Relaxed structures: Pd

In pure Pd, every Pd atom was replaced by Ni or Pt. Each began in the structure of Pd, and the atoms and the lattice relaxed within its symmetry.

Pd (Fm-3m), relaxed in vdW-DF-C09 (SIESTA):
{"group": "Fm-3m", "cell": {"a": 3.873}, "sites": [["Pd", "4a", 0, 0, 0]]}

Pt (Fm-3m), relaxed in vdW-DF-C09 (SIESTA):
{"group": "Fm-3m", "cell": {"a": 3.924}, "sites": [["Pt", "4a", 0, 0, 0]]}
